Relaxed structures: Al2Si2P3Br3

Sheets with different numbers of (0001) layers were taken from layered Al2Si2P3Br3, stacked as in the bulk. Indices refer to the conventional cell of the ordered crystal (P31m). Each sheet stands free in vacuum, and its atoms and in-plane lattice relaxed.

Al2Si2P3Br3 (P31m), relaxed in rev-vdW-DF2 (Quantum ESPRESSO):
{"group": "P31m", "cell": {"a": 6.538, "c": 7.183}, "sites": [["Al", "2b", "1/3", "2/3", 0.6458], ["Br", "3c", 0, 0.6756, 0.193], ["P", "3c", 0, 0.3202, 0.7347], ["Si", "1a", 0, 0, 0.3004], ["Si", "1a", 0, 0, 0.6247]]}

Al2Si2P3Br3 (P31m), relaxed in HSE06+D3 (VASP):
{"group": "P31m", "cell": {"a": 6.523, "c": 7.514}, "sites": [["Al", "2b", "1/3", "2/3", 0.6563], ["Br", "3c", 0, 0.6814, 0.2017], ["P", "3c", 0, 0.3163, 0.7218], ["Si", "1a", 0, 0, 0.3037], ["Si", "1a", 0, 0, 0.613]]}

A sheet of Al2Si2P3Br3 (P31m), 1 layer, relaxed in r2SCAN+D3(BJ) (VASP):
10
Lattice="6.5215 0 0 -3.2608 5.6478 0 0 0 16.8841" pbc="T T F"
Br 4.439 0 6.455
Br 1.041 1.803 6.455
Br -2.22 3.844 6.455
Si 0 0 7.238
Si 0 0 9.559
Al 3.261 1.883 9.881
Al 0 3.765 9.881
P 2.064 0 10.366
P -1.032 1.788 10.366
P 2.229 3.86 10.366

A sheet of Al2Si2P3Br3 (P31m), 1 layer, relaxed in rev-vdW-DF2 (Quantum ESPRESSO):
10
Lattice="6.5496 0 0 -3.2748 5.6721 0 0 0 16.8841" pbc="T T F"
Br 4.44 0 6.454
Br 1.055 1.827 6.454
Br -2.22 3.846 6.454
Si 0 0 7.247
Si 0 0 9.581
Al 3.275 1.891 9.814
Al 0 3.781 9.814
P 2.08 0 10.401
P -1.04 1.802 10.401
P 2.235 3.87 10.401

A sheet of Al2Si2P3Br3 (P31m), 1 layer, relaxed in HSE06+D3 (VASP):
10
Lattice="6.5317 0 0 -3.2658 5.6566 0 0 0 16.8841" pbc="T T F"
Br 4.46 0 6.435
Br 1.036 1.794 6.435
Br -2.23 3.863 6.435
Si 0 0 7.223
Si 0 0 9.551
Al 3.266 1.886 9.906
Al 0 3.771 9.906
P 2.06 0 10.377
P -1.03 1.784 10.377
P 2.236 3.872 10.377

A sheet of Al2Si2P3Br3 (P31m), 2 layers, relaxed in r2SCAN+D3(BJ) (VASP):
20
Lattice="6.5179 0 0 -3.2589 5.6446 0 0 0 24.0567" pbc="T T F"
Br 4.436 0 6.376
Br 1.041 1.803 6.376
Br -2.218 3.841 6.376
Si 0 0 7.159
Si 0 0 9.481
Al 3.259 1.882 9.786
Al 0 3.763 9.786
P 2.068 0 10.278
P -1.034 1.791 10.278
P 2.225 3.854 10.278
Br 4.429 0 13.726
Br 1.044 1.809 13.726
Br -2.214 3.836 13.726
Si 0 0 14.496
Si 0 0 16.816
Al 3.259 1.882 17.127
Al 0 3.763 17.127
P 2.065 0 17.618
P -1.032 1.788 17.618
P 2.227 3.857 17.618

A sheet of Al2Si2P3Br3 (P31m), 2 layers, relaxed in rev-vdW-DF2 (Quantum ESPRESSO):
20
Lattice="6.5465 0 0 -3.2733 5.6695 0 0 0 24.0567" pbc="T T F"
Br 4.437 0 6.435
Br 1.055 1.827 6.435
Br -2.219 3.843 6.435
Si 0 0 7.23
Si 0 0 9.565
Al 3.273 1.89 9.758
Al 0 3.78 9.758
P 2.089 0 10.368
P -1.045 1.809 10.368
P 2.229 3.86 10.368
Br 4.427 0 13.676
Br 1.06 1.836 13.676
Br -2.213 3.834 13.676
Si 0 0 14.456
Si 0 0 16.788
Al 3.273 1.89 16.995
Al 0 3.78 16.995
P 2.083 0 17.596
P -1.042 1.804 17.596
P 2.232 3.865 17.596

A sheet of Al2Si2P3Br3 (P31m), 2 layers, relaxed in HSE06+D3 (VASP):
20
Lattice="6.5288 0 0 -3.2644 5.6541 0 0 0 24.0567" pbc="T T F"
Br 4.457 0 6.249
Br 1.036 1.794 6.249
Br -2.229 3.86 6.249
Si 0 0 7.036
Si 0 0 9.363
Al 3.264 1.885 9.709
Al 0 3.769 9.709
P 2.062 0 10.183
P -1.031 1.786 10.183
P 2.233 3.868 10.183
Br 4.453 0 13.809
Br 1.038 1.798 13.809
Br -2.226 3.856 13.809
Si 0 0 14.587
Si 0 0 16.913
Al 3.264 1.885 17.261
Al 0 3.769 17.261
P 2.06 0 17.737
P -1.03 1.784 17.737
P 2.234 3.87 17.737

A sheet of Al2Si2P3Br3 (P31m), 3 layers, relaxed in r2SCAN+D3(BJ) (VASP):
30
Lattice="6.5165 0 0 -3.2583 5.6435 0 0 0 31.2292" pbc="T T F"
Br 4.435 0 6.3
Br 1.041 1.803 6.3
Br -2.217 3.84 6.3
Si 0 0 7.083
Si 0 0 9.405
Al 3.258 1.881 9.711
Al 0 3.762 9.711
P 2.067 0 10.203
P -1.034 1.79 10.203
P 2.225 3.853 10.203
Br 4.428 0 13.647
Br 1.044 1.809 13.647
Br -2.214 3.834 13.647
Si 0 0 14.417
Si 0 0 16.737
Al 3.258 1.881 17.032
Al 0 3.762 17.032
P 2.069 0 17.529
P -1.034 1.792 17.529
P 2.224 3.852 17.529
Br 4.428 0 20.974
Br 1.044 1.809 20.974
Br -2.214 3.835 20.974
Si 0 0 21.744
Si 0 0 24.064
Al 3.258 1.881 24.375
Al 0 3.762 24.375
P 2.064 0 24.867
P -1.032 1.788 24.867
P 2.226 3.856 24.867

A sheet of Al2Si2P3Br3 (P31m), 3 layers, relaxed in rev-vdW-DF2 (Quantum ESPRESSO):
30
Lattice="6.5446 0 0 -3.2723 5.6678 0 0 0 31.2292" pbc="T T F"
Br 4.435 0 6.44
Br 1.055 1.827 6.44
Br -2.218 3.841 6.44
Si 0 0 7.236
Si 0 0 9.57
Al 3.272 1.889 9.757
Al 0 3.779 9.757
P 2.09 0 10.371
P -1.045 1.81 10.371
P 2.227 3.858 10.371
Br 4.424 0 13.656
Br 1.06 1.836 13.656
Br -2.212 3.831 13.656
Si 0 0 14.438
Si 0 0 16.771
Al 3.272 1.889 16.932
Al 0 3.779 16.932
P 2.094 0 17.56
P -1.047 1.813 17.56
P 2.225 3.854 17.56
Br 4.424 0 20.853
Br 1.06 1.837 20.853
Br -2.212 3.831 20.853
Si 0 0 21.631
Si 0 0 23.962
Al 3.272 1.889 24.16
Al 0 3.779 24.16
P 2.085 0 24.767
P -1.042 1.805 24.767
P 2.23 3.862 24.767

A sheet of Al2Si2P3Br3 (P31m), 3 layers, relaxed in HSE06+D3 (VASP):
30
Lattice="6.528 0 0 -3.264 5.6534 0 0 0 31.2292" pbc="T T F"
Br 4.457 0 6.066
Br 1.036 1.794 6.066
Br -2.228 3.86 6.066
Si 0 0 6.853
Si 0 0 9.181
Al 3.264 1.884 9.526
Al 0 3.769 9.526
P 2.062 0 10
P -1.031 1.786 10
P 2.233 3.868 10
Br 4.452 0 13.626
Br 1.038 1.798 13.626
Br -2.226 3.855 13.626
Si 0 0 14.402
Si 0 0 16.727
Al 3.264 1.884 17.063
Al 0 3.769 17.063
P 2.063 0 17.542
P -1.032 1.787 17.542
P 2.232 3.866 17.542
Br 4.452 0 21.164
Br 1.038 1.798 21.164
Br -2.226 3.856 21.164
Si 0 0 21.94
Si 0 0 24.267
Al 3.264 1.884 24.614
Al 0 3.769 24.614
P 2.06 0 25.091
P -1.03 1.784 25.091
P 2.234 3.869 25.091

A sheet of Al2Si2P3Br3 (P31m), 4 layers, relaxed in r2SCAN+D3(BJ) (VASP):
40
Lattice="6.516 0 0 -3.258 5.6431 0 0 0 38.4017" pbc="T T F"
Br 4.434 0 6.229
Br 1.041 1.803 6.229
Br -2.217 3.84 6.229
Si 0 0 7.011
Si 0 0 9.332
Al 3.258 1.881 9.637
Al 0 3.762 9.637
P 2.067 0 10.129
P -1.034 1.79 10.129
P 2.224 3.853 10.129
Br 4.427 0 13.574
Br 1.044 1.809 13.574
Br -2.214 3.834 13.574
Si 0 0 14.344
Si 0 0 16.664
Al 3.258 1.881 16.958
Al 0 3.762 16.958
P 2.069 0 17.455
P -1.034 1.792 17.455
P 2.224 3.851 17.455
Br 4.427 0 20.894
Br 1.044 1.809 20.894
Br -2.214 3.834 20.894
Si 0 0 21.665
Si 0 0 23.984
Al 3.258 1.881 24.279
Al 0 3.762 24.279
P 2.069 0 24.776
P -1.034 1.792 24.776
P 2.224 3.851 24.776
Br 4.427 0 28.218
Br 1.044 1.809 28.218
Br -2.214 3.834 28.218
Si 0 0 28.989
Si 0 0 31.308
Al 3.258 1.881 31.619
Al 0 3.762 31.619
P 2.064 0 32.111
P -1.032 1.787 32.111
P 2.226 3.856 32.111

A sheet of Al2Si2P3Br3 (P31m), 4 layers, relaxed in rev-vdW-DF2 (Quantum ESPRESSO):
40
Lattice="6.5445 0 0 -3.2723 5.6677 0 0 0 38.4017" pbc="T T F"
Br 4.435 0 6.459
Br 1.055 1.827 6.459
Br -2.217 3.841 6.459
Si 0 0 7.253
Si 0 0 9.587
Al 3.272 1.889 9.774
Al 0 3.778 9.774
P 2.09 0 10.387
P -1.045 1.81 10.387
P 2.227 3.858 10.387
Br 4.424 0 13.668
Br 1.06 1.837 13.668
Br -2.212 3.831 13.668
Si 0 0 14.449
Si 0 0 16.78
Al 3.272 1.889 16.936
Al 0 3.778 16.936
P 2.095 0 17.565
P -1.048 1.814 17.565
P 2.225 3.853 17.565
Br 4.424 0 20.828
Br 1.06 1.837 20.828
Br -2.212 3.831 20.828
Si 0 0 21.61
Si 0 0 23.94
Al 3.272 1.889 24.096
Al 0 3.778 24.096
P 2.095 0 24.725
P -1.048 1.814 24.725
P 2.225 3.853 24.725
Br 4.424 0 28.005
Br 1.06 1.836 28.005
Br -2.212 3.832 28.005
Si 0 0 28.784
Si 0 0 31.115
Al 3.272 1.889 31.317
Al 0 3.778 31.317
P 2.084 0 31.922
P -1.042 1.805 31.922
P 2.23 3.863 31.922

A sheet of Al2Si2P3Br3 (P31m), 4 layers, relaxed in HSE06+D3 (VASP):
40
Lattice="6.527 0 0 -3.2635 5.6525 0 0 0 38.4017" pbc="T T F"
Br 4.456 0 5.903
Br 1.036 1.794 5.903
Br -2.228 3.859 5.903
Si 0 0 6.69
Si 0 0 9.017
Al 3.263 1.884 9.361
Al 0 3.768 9.361
P 2.062 0 9.836
P -1.031 1.786 9.836
P 2.232 3.867 9.836
Br 4.45 0 13.451
Br 1.038 1.798 13.451
Br -2.225 3.854 13.451
Si 0 0 14.226
Si 0 0 16.551
Al 3.263 1.884 16.885
Al 0 3.768 16.885
P 2.064 0 17.365
P -1.032 1.787 17.365
P 2.232 3.865 17.365
Br 4.45 0 20.97
Br 1.038 1.798 20.97
Br -2.225 3.854 20.97
Si 0 0 21.745
Si 0 0 24.07
Al 3.263 1.884 24.404
Al 0 3.768 24.404
P 2.064 0 24.884
P -1.032 1.787 24.884
P 2.232 3.865 24.884
Br 4.451 0 28.507
Br 1.038 1.798 28.507
Br -2.225 3.855 28.507
Si 0 0 29.283
Si 0 0 31.609
Al 3.263 1.884 31.955
Al 0 3.768 31.955
P 2.06 0 32.433
P -1.03 1.784 32.433
P 2.233 3.869 32.433
